Relaxed structures: SnGe

Biaxial strain was applied to SnGe in the (001) plane. Positive strain is tensile. The atoms and the rest of the lattice relaxed, so that the only stress is the imposed one.

SnGe (F-43m), relaxed in r2SCAN+D3(BJ) (GPAW):
{"group": "F-43m", "cell": {"a": 6.094}, "sites": [["Ge", "4c", 0.25, 0.25, 0.25], ["Sn", "4b", 0, 0, 0.5]]}

SnGe (F-43m), -1.6% biaxial strain in the (001) plane, relaxed in r2SCAN (VASP):
{"group": "I-4m2", "cell": {"a": 4.263, "c": 6.21}, "sites": [["Ge", "2c", 0, 0.5, 0.25], ["Sn", "2b", 0, 0, 0.5]]}

SnGe (F-43m), -1.6% biaxial strain in the (001) plane, relaxed in PBEsol (Quantum ESPRESSO):
{"group": "I-4m2", "cell": {"a": 4.25, "c": 6.2}, "sites": [["Ge", "2c", 0, 0.5, 0.25], ["Sn", "2b", 0, 0, 0.5]]}

SnGe (F-43m), -1.6% biaxial strain in the (001) plane, relaxed in PBE (GPAW):
{"group": "I-4m2", "cell": {"a": 4.32, "c": 6.296}, "sites": [["Ge", "2c", 0, 0.5, 0.25], ["Sn", "2b", 0, 0, 0.5]]}

SnGe (F-43m), -1.6% biaxial strain in the (001) plane, relaxed in r2SCAN+D3(BJ) (GPAW):
{"group": "I-4m2", "cell": {"a": 4.24, "c": 6.177}, "sites": [["Ge", "2c", 0, 0.5, 0.25], ["Sn", "2b", 0, 0, 0.5]]}

SnGe (F-43m), -0.8% biaxial strain in the (001) plane, relaxed in r2SCAN (VASP):
{"group": "I-4m2", "cell": {"a": 4.298, "c": 6.169}, "sites": [["Ge", "2c", 0, 0.5, 0.25], ["Sn", "2b", 0, 0, 0.5]]}

SnGe (F-43m), -0.8% biaxial strain in the (001) plane, relaxed in PBEsol (Quantum ESPRESSO):
{"group": "I-4m2", "cell": {"a": 4.285, "c": 6.155}, "sites": [["Ge", "2c", 0, 0.5, 0.25], ["Sn", "2b", 0, 0, 0.5]]}

SnGe (F-43m), -0.8% biaxial strain in the (001) plane, relaxed in PBE (GPAW):
{"group": "I-4m2", "cell": {"a": 4.355, "c": 6.253}, "sites": [["Ge", "2c", 0, 0.5, 0.25], ["Sn", "2b", 0, 0, 0.5]]}

SnGe (F-43m), -0.8% biaxial strain in the (001) plane, relaxed in r2SCAN+D3(BJ) (GPAW):
{"group": "I-4m2", "cell": {"a": 4.275, "c": 6.136}, "sites": [["Ge", "2c", 0, 0.5, 0.25], ["Sn", "2b", 0, 0, 0.5]]}

SnGe (F-43m), +0.8% biaxial strain in the (001) plane, relaxed in r2SCAN (VASP):
{"group": "I-4m2", "cell": {"a": 4.367, "c": 6.085}, "sites": [["Ge", "2d", 0, 0.5, 0.75], ["Sn", "2b", 0, 0, 0.5]]}

SnGe (F-43m), +0.8% biaxial strain in the (001) plane, relaxed in PBEsol (Quantum ESPRESSO):
{"group": "I-4m2", "cell": {"a": 4.354, "c": 6.064}, "sites": [["Ge", "2c", 0, 0.5, 0.25], ["Sn", "2b", 0, 0, 0.5]]}

SnGe (F-43m), +0.8% biaxial strain in the (001) plane, relaxed in PBE (GPAW):
{"group": "I-4m2", "cell": {"a": 4.425, "c": 6.165}, "sites": [["Ge", "2c", 0, 0.5, 0.25], ["Sn", "2b", 0, 0, 0.5]]}

SnGe (F-43m), +0.8% biaxial strain in the (001) plane, relaxed in r2SCAN+D3(BJ) (GPAW):
{"group": "I-4m2", "cell": {"a": 4.344, "c": 6.052}, "sites": [["Ge", "2c", 0, 0.5, 0.25], ["Sn", "2b", 0, 0, 0.5]]}

SnGe (F-43m), +1.6% biaxial strain in the (001) plane, relaxed in r2SCAN (VASP):
{"group": "I-4m2", "cell": {"a": 4.402, "c": 6.043}, "sites": [["Ge", "2c", 0, 0.5, 0.25], ["Sn", "2b", 0, 0, 0.5]]}

SnGe (F-43m), +1.6% biaxial strain in the (001) plane, relaxed in PBEsol (Quantum ESPRESSO):
{"group": "I-4m2", "cell": {"a": 4.389, "c": 6.018}, "sites": [["Ge", "2c", 0, 0.5, 0.25], ["Sn", "2b", 0, 0, 0.5]]}

SnGe (F-43m), +1.6% biaxial strain in the (001) plane, relaxed in PBE (GPAW):
{"group": "I-4m2", "cell": {"a": 4.46, "c": 6.122}, "sites": [["Ge", "2c", 0, 0.5, 0.25], ["Sn", "2b", 0, 0, 0.5]]}

SnGe (F-43m), +1.6% biaxial strain in the (001) plane, relaxed in r2SCAN+D3(BJ) (GPAW):
{"group": "I-4m2", "cell": {"a": 4.378, "c": 6.01}, "sites": [["Ge", "2c", 0, 0.5, 0.25], ["Sn", "2b", 0, 0, 0.5]]}

SnGe (F-43m), +1.6% biaxial strain in the (001) plane, other dimensions held, relaxed in r2SCAN (VASP):
{"group": "I-4m2", "cell": {"a": 4.402, "c": 6.127}, "sites": [["Ge", "2c", 0, 0.5, 0.25], ["Sn", "2b", 0, 0, 0.5]]}

SnGe (F-43m), +1.6% biaxial strain in the (001) plane, other dimensions held, relaxed in PBEsol (Quantum ESPRESSO):
{"group": "I-4m2", "cell": {"a": 4.389, "c": 6.109}, "sites": [["Ge", "2c", 0, 0.5, 0.25], ["Sn", "2b", 0, 0, 0.5]]}

SnGe (F-43m), +1.6% biaxial strain in the (001) plane, other dimensions held, relaxed in PBE (GPAW):
{"group": "I-4m2", "cell": {"a": 4.46, "c": 6.208}, "sites": [["Ge", "2c", 0, 0.5, 0.25], ["Sn", "2b", 0, 0, 0.5]]}

SnGe (F-43m), +1.6% biaxial strain in the (001) plane, other dimensions held, relaxed in r2SCAN+D3(BJ) (GPAW):
{"group": "I-4m2", "cell": {"a": 4.378, "c": 6.094}, "sites": [["Ge", "2c", 0, 0.5, 0.25], ["Sn", "2b", 0, 0, 0.5]]}
